Relaxed structures: Sr2Fe2OSe2F2

Hydrostatic pressure was applied to Sr2Fe2OSe2F2. The atoms and the lattice relaxed at each pressure.

Sr2Fe2OSe2F2 (I4/mmm), spin-polarized, relaxed in OFR2 (VASP):
{"group": "I4/mmm", "cell": {"a": 4.044, "c": 18.464}, "sites": [["F", "4d", 0, 0.5, 0.25], ["Fe", "4c", 0, 0.5, 0], ["O", "2a", 0, 0, 0], ["Se", "4e", 0, 0, 0.4044], ["Sr", "4e", 0, 0, 0.1737]]}

Sr2Fe2OSe2F2 (I4/mmm), spin-polarized, relaxed in HSE06 (our DFT code):
{"group": "I4/mmm", "cell": {"a": 4.108, "c": 18.758}, "sites": [["F", "4d", 0, 0.5, 0.25], ["Fe", "4c", 0, 0.5, 0], ["O", "2a", 0, 0, 0], ["Se", "4e", 0, 0, 0.4037], ["Sr", "4e", 0, 0, 0.1752]]}

Sr2Fe2OSe2F2 (I4/mmm), at 4 GPa, spin-polarized, relaxed in r2SCAN (our DFT code):
{"group": "I4/mmm", "cell": {"a": 4.039, "c": 18.093}, "sites": [["F", "4d", 0, 0.5, 0.25], ["Fe", "4c", 0, 0.5, 0], ["O", "2a", 0, 0, 0], ["Se", "4e", 0, 0, 0.4027], ["Sr", "4e", 0, 0, 0.1736]]}

Sr2Fe2OSe2F2 (I4/mmm), at 4 GPa, spin-polarized, relaxed in PBEsol (our DFT code):
{"group": "I4/mmm", "cell": {"a": 3.951, "c": 17.918}, "sites": [["F", "4d", 0, 0.5, 0.25], ["Fe", "4c", 0, 0.5, 0], ["O", "2a", 0, 0, 0], ["Se", "4e", 0, 0, 0.4047], ["Sr", "4e", 0, 0, 0.1717]]}

Sr2Fe2OSe2F2 (I4/mmm), at 4 GPa, spin-polarized, relaxed in HSE06 (our DFT code):
{"group": "I4/mmm", "cell": {"a": 4.071, "c": 18.08}, "sites": [["F", "4d", 0, 0.5, 0.25], ["Fe", "4c", 0, 0.5, 0], ["O", "2a", 0, 0, 0], ["Se", "4e", 0, 0, 0.402], ["Sr", "4e", 0, 0, 0.1741]]}

Sr2Fe2OSe2F2 (I4/mmm), at 8 GPa, spin-polarized, relaxed in r2SCAN (our DFT code):
{"group": "I4/mmm", "cell": {"a": 4.012, "c": 17.568}, "sites": [["F", "4d", 0, 0.5, 0.25], ["Fe", "4c", 0, 0.5, 0], ["O", "2a", 0, 0, 0], ["Se", "4e", 0, 0, 0.4013], ["Sr", "4e", 0, 0, 0.1728]]}

Sr2Fe2OSe2F2 (I4/mmm), at 8 GPa, spin-polarized, relaxed in PBEsol (our DFT code):
{"group": "I4/mmm", "cell": {"a": 3.901, "c": 17.187}, "sites": [["F", "4d", 0, 0.5, 0.25], ["Fe", "4c", 0, 0.5, 0], ["O", "2a", 0, 0, 0], ["Se", "4e", 0, 0, 0.405], ["Sr", "4e", 0, 0, 0.1687]]}

Sr2Fe2OSe2F2 (I4/mmm), at 8 GPa, spin-polarized, relaxed in HSE06 (our DFT code):
{"group": "I4/mmm", "cell": {"a": 4.043, "c": 17.521}, "sites": [["F", "4d", 0, 0.5, 0.25], ["Fe", "4c", 0, 0.5, 0], ["O", "2a", 0, 0, 0], ["Se", "4e", 0, 0, 0.4005], ["Sr", "4e", 0, 0, 0.1733]]}

Sr2Fe2OSe2F2 (I4/mmm), at 12 GPa, spin-polarized, relaxed in r2SCAN (our DFT code):
{"group": "I4/mmm", "cell": {"a": 3.99, "c": 17.13}, "sites": [["F", "4d", 0, 0.5, 0.25], ["Fe", "4c", 0, 0.5, 0], ["O", "2a", 0, 0, 0], ["Se", "4e", 0, 0, 0.4001], ["Sr", "4e", 0, 0, 0.1721]]}

Sr2Fe2OSe2F2 (I4/mmm), at 12 GPa, spin-polarized, relaxed in PBEsol (our DFT code):
{"group": "I4/mmm", "cell": {"a": 3.877, "c": 16.638}, "sites": [["F", "4d", 0, 0.5, 0.25], ["Fe", "4c", 0, 0.5, 0], ["O", "2a", 0, 0, 0], ["Se", "4e", 0, 0, 0.4048], ["Sr", "4e", 0, 0, 0.167]]}

Sr2Fe2OSe2F2 (I4/mmm), at 12 GPa, spin-polarized, relaxed in OFR2 (VASP):
{"group": "I4/mmm", "cell": {"a": 3.954, "c": 16.858}, "sites": [["F", "4d", 0, 0.5, 0.25], ["Fe", "4c", 0, 0.5, 0], ["O", "2a", 0, 0, 0], ["Se", "4e", 0, 0, 0.4011], ["Sr", "4e", 0, 0, 0.1704]]}

Sr2Fe2OSe2F2 (I4/mmm), at 12 GPa, spin-polarized, relaxed in HSE06 (our DFT code):
{"group": "I4/mmm", "cell": {"a": 4.02, "c": 17.052}, "sites": [["F", "4d", 0, 0.5, 0.25], ["Fe", "4c", 0, 0.5, 0], ["O", "2a", 0, 0, 0], ["Se", "4e", 0, 0, 0.3992], ["Sr", "4e", 0, 0, 0.1727]]}
